Relaxed structures: InGaSe2

In InGaSe2, every Se atom was replaced by S or Te. Each began in the structure of InGaSe2, and the atoms and the lattice relaxed within its symmetry.

InGaSe2 (R3m), relaxed in rVV10 (our DFT code):
{"group": "R3m", "cell": {"a": 3.979, "c": 49.124}, "sites": [["Ga", "3a", 0, 0, 0.5029], ["Ga", "3a", 0, 0, 0.5535], ["In", "3a", 0, 0, 0.0567], ["In", "3a", 0, 0, 0.9991], ["Se", "3a", 0, 0, 0.3048], ["Se", "3a", 0, 0, 0.4177], ["Se", "3a", 0, 0, 0.8135], ["Se", "3a", 0, 0, 0.9096]]}

InGaSe2 (R3m), relaxed in HSE06+D3(BJ) (our DFT code):
{"group": "R3m", "cell": {"a": 3.85, "c": 48.171}, "sites": [["Ga", "3a", 0, 0, 0.5029], ["Ga", "3a", 0, 0, 0.5535], ["In", "3a", 0, 0, 0.0565], ["In", "3a", 0, 0, 0.9993], ["Se", "3a", 0, 0, 0.3048], ["Se", "3a", 0, 0, 0.4176], ["Se", "3a", 0, 0, 0.8135], ["Se", "3a", 0, 0, 0.9096]]}

InGaSe2 (R3m), relaxed in LDA (CP2K):
{"group": "R3m", "cell": {"a": 3.851, "c": 48.319}, "sites": [["Ga", "3a", 0, 0, 0.4468], ["Ga", "3a", 0, 0, 0.4967], ["In", "3a", 0, 0, 0.0005], ["In", "3a", 0, 0, 0.9438], ["Se", "3a", 0, 0, 0.0905], ["Se", "3a", 0, 0, 0.1863], ["Se", "3a", 0, 0, 0.5826], ["Se", "3a", 0, 0, 0.6951]]}

InGaS2 (R3m), relaxed in r2SCAN+D3(BJ) (our DFT code):
{"group": "R3m", "cell": {"a": 3.719, "c": 47.816}, "sites": [["Ga", "3a", 0, 0, 0.5027], ["Ga", "3a", 0, 0, 0.5537], ["In", "3a", 0, 0, 0.057], ["In", "3a", 0, 0, 0.9988], ["S", "3a", 0, 0, 0.3059], ["S", "3a", 0, 0, 0.4166], ["S", "3a", 0, 0, 0.8151], ["S", "3a", 0, 0, 0.9079]]}

InGaS2 (R3m), relaxed in rVV10 (our DFT code):
{"group": "R3m", "cell": {"a": 3.796, "c": 47.554}, "sites": [["Ga", "3a", 0, 0, 0.5021], ["Ga", "3a", 0, 0, 0.5543], ["In", "3a", 0, 0, 0.0577], ["In", "3a", 0, 0, 0.9982], ["S", "3a", 0, 0, 0.3048], ["S", "3a", 0, 0, 0.4176], ["S", "3a", 0, 0, 0.814], ["S", "3a", 0, 0, 0.909]]}

InGaS2 (R3m), relaxed in HSE06+D3(BJ) (our DFT code):
{"group": "R3m", "cell": {"a": 3.692, "c": 46.679}, "sites": [["Ga", "3a", 0, 0, 0.5021], ["Ga", "3a", 0, 0, 0.5543], ["In", "3a", 0, 0, 0.0575], ["In", "3a", 0, 0, 0.9983], ["S", "3a", 0, 0, 0.3049], ["S", "3a", 0, 0, 0.4175], ["S", "3a", 0, 0, 0.8139], ["S", "3a", 0, 0, 0.9091]]}

InGaS2 (R3m), relaxed in LDA (CP2K):
{"group": "R3m", "cell": {"a": 3.677, "c": 46.485}, "sites": [["Ga", "3a", 0, 0, 0.4457], ["Ga", "3a", 0, 0, 0.4977], ["In", "3a", 0, 0, 0.0017], ["In", "3a", 0, 0, 0.9427], ["S", "3a", 0, 0, 0.0905], ["S", "3a", 0, 0, 0.1862], ["S", "3a", 0, 0, 0.5821], ["S", "3a", 0, 0, 0.6957]]}

InGaTe2 (R3m), relaxed in r2SCAN+D3(BJ) (our DFT code):
{"group": "R3m", "cell": {"a": 4.191, "c": 52.193}, "sites": [["Ga", "3a", 0, 0, 0.4484], ["Ga", "3a", 0, 0, 0.495], ["In", "3a", 0, 0, 0.9456], ["In", "3a", 0, 0, 0.9987], ["Te", "3a", 0, 0, 0.0922], ["Te", "3a", 0, 0, 0.1847], ["Te", "3a", 0, 0, 0.5846], ["Te", "3a", 0, 0, 0.693]]}

InGaTe2 (R3m), relaxed in rVV10 (our DFT code):
{"group": "R3m", "cell": {"a": 4.291, "c": 51.55}, "sites": [["Ga", "3a", 0, 0, 0.4476], ["Ga", "3a", 0, 0, 0.4958], ["In", "3a", 0, 0, 0.9447], ["In", "3a", 0, 0, 0.9995], ["Te", "3a", 0, 0, 0.0907], ["Te", "3a", 0, 0, 0.1862], ["Te", "3a", 0, 0, 0.5831], ["Te", "3a", 0, 0, 0.6946]]}

InGaTe2 (R3m), relaxed in HSE06+D3(BJ) (our DFT code):
{"group": "R3m", "cell": {"a": 4.139, "c": 50.297}, "sites": [["Ga", "3a", 0, 0, 0.5042], ["Ga", "3a", 0, 0, 0.5524], ["In", "3a", 0, 0, 0.0006], ["In", "3a", 0, 0, 0.0551], ["Te", "3a", 0, 0, 0.3051], ["Te", "3a", 0, 0, 0.4171], ["Te", "3a", 0, 0, 0.8135], ["Te", "3a", 0, 0, 0.9096]]}

InGaTe2 (R3m), relaxed in LDA (CP2K):
{"group": "R3m", "cell": {"a": 4.157, "c": 50.748}, "sites": [["Ga", "3a", 0, 0, 0.5046], ["Ga", "3a", 0, 0, 0.5521], ["In", "3a", 0, 0, 0.0008], ["In", "3a", 0, 0, 0.0548], ["Te", "3a", 0, 0, 0.3057], ["Te", "3a", 0, 0, 0.4165], ["Te", "3a", 0, 0, 0.8141], ["Te", "3a", 0, 0, 0.9091]]}

InGaS2 (R3m), held on the lattice of InGaSe2, relaxed in r2SCAN+D3(BJ) (our DFT code):
{"group": "R3m", "cell": {"a": 3.883, "c": 49.528}, "sites": [["Ga", "3a", 0, 0, 0.447], ["Ga", "3a", 0, 0, 0.4966], ["In", "3a", 0, 0, 0.0004], ["In", "3a", 0, 0, 0.9438], ["S", "3a", 0, 0, 0.0949], ["S", "3a", 0, 0, 0.1821], ["S", "3a", 0, 0, 0.5868], ["S", "3a", 0, 0, 0.6907]]}

InGaS2 (R3m), held on the lattice of InGaSe2, relaxed in rVV10 (our DFT code):
{"group": "R3m", "cell": {"a": 3.979, "c": 49.124}, "sites": [["Ga", "3a", 0, 0, 0.4461], ["Ga", "3a", 0, 0, 0.4973], ["In", "3a", 0, 0, 0.0013], ["In", "3a", 0, 0, 0.943], ["S", "3a", 0, 0, 0.0935], ["S", "3a", 0, 0, 0.1833], ["S", "3a", 0, 0, 0.5857], ["S", "3a", 0, 0, 0.692]]}

InGaS2 (R3m), held on the lattice of InGaSe2, relaxed in HSE06+D3(BJ) (our DFT code):
{"group": "R3m", "cell": {"a": 3.85, "c": 48.175}, "sites": [["Ga", "3a", 0, 0, 0.4462], ["Ga", "3a", 0, 0, 0.4973], ["In", "3a", 0, 0, 0.0011], ["In", "3a", 0, 0, 0.9432], ["S", "3a", 0, 0, 0.0935], ["S", "3a", 0, 0, 0.1834], ["S", "3a", 0, 0, 0.5856], ["S", "3a", 0, 0, 0.692]]}

InGaS2 (R3m), held on the lattice of InGaSe2, relaxed in LDA (CP2K):
{"group": "R3m", "cell": {"a": 3.851, "c": 48.32}, "sites": [["Ga", "3a", 0, 0, 0.5032], ["Ga", "3a", 0, 0, 0.5537], ["In", "3a", 0, 0, 0.0563], ["In", "3a", 0, 0, 0.9989], ["S", "3a", 0, 0, 0.3079], ["S", "3a", 0, 0, 0.414], ["S", "3a", 0, 0, 0.8171], ["S", "3a", 0, 0, 0.9065]]}
